Tetragonal BaNa2Y from first principles

This crystal was derived from BaCa2Y (P4/mmm) by replacing Ca by Na.

Our DFT code relaxed the cell in r2SCAN, with our DFT code's soft PAW datasets, plane waves to 500 eV, Gaussian smearing of 0.1 eV. A copy was also relaxed with the hybrid HSE06 (our DFT code).

Computing times, on virtual CPUs of a shared AMD EPYC server
Method | k-points | One run
r2SCAN (our DFT code) | 9×9×4 | 32 s on 1 CPU
r2SCAN+SOC (our DFT code) | 9×9×4 | 3 min on 2 CPUs
rMS-RPBEl (VASP) | 9×9×4 | not given
HSE03 (our DFT code) | 7×7×3 | 30 s on 2 CPUs
HSE06 (our DFT code) | 7×7×3 | 37 s on 2 CPUs
One run is the wall time to compute the 4-atom cell from scratch, at fixed geometry with those k-points, plus any analysis of its bands, orbitals and charges, which differs between methods.

The cell's proportions changed by 42% as it relaxed. The plasma energy is the unscreened one, from the bands' slopes on the Fermi surface, which was sampled on a fine grid of its own, and not on the k-mesh. It is not the plasmon's energy, which is shifted by transitions between bands. Among metals that have been measured, Drude fits to optical data mostly come within 10% of such values for simple and noble metals. They are up to about 40% lower for transition metals and their compounds, and lower still for strongly correlated ones. The mean over directions is a root mean square. The product ρλ of resistivity and mean free path follows from the Fermi surface alone, which was sampled on a fine grid of its own, and not on the k-mesh. It assumes one mean free path λ for all electrons, and gives neither ρ nor λ by itself. The smaller it is, the less resistivity a thin film's or wire's surfaces add. As a guide to real films it is rough: among metals that have been measured, fits to resistivity against thickness match it for some, and are larger for most, at times tenfold. The mean over directions is a harmonic one, and can be far from the value in any one direction: here the values in the basal plane and along c differ by a factor of up to 2.0. HSE06 tends to make a metal's bands too wide and its moments too large, so a GGA is often nearer to measurement.

{"space_group": "P4/mmm (No. 123)", "abc_angstrom": [3.709, 3.709, 11.886], "angles": [90, 90, 90], "sites": [["Na", "2h", 0.5, 0.5, 0.2724], ["Y", "1b", 0, 0, 0.5], ["Ba", "1a", 0, 0, 0]]}

At 0 K, r2SCAN finds no imaginary vibration at the zone centre, though PBEsol in our DFT code finds an imaginary vibration in a supercell of 128 atoms, which may only come from too few k-points. In r2SCAN it is unstable against its elements.

Formation energy (eV/atom): r2SCAN gives 0.292, HSE06 gives 0.284
Volume per atom (Å³): r2SCAN gives 40.87, HSE06 gives 41.49
Drude plasma energy (mean over directions), in eV: r2SCAN gives 3.00
Resistivity times mean free path, ρλ (mean over directions), in 10⁻¹⁶ Ω m²: r2SCAN gives 18.7

It has no band gap in r2SCAN. It has none in HSE03 or HSE06 either. The machine-learned potential MACE-MPA-0 has no result, as it relaxes the crystal to another structure.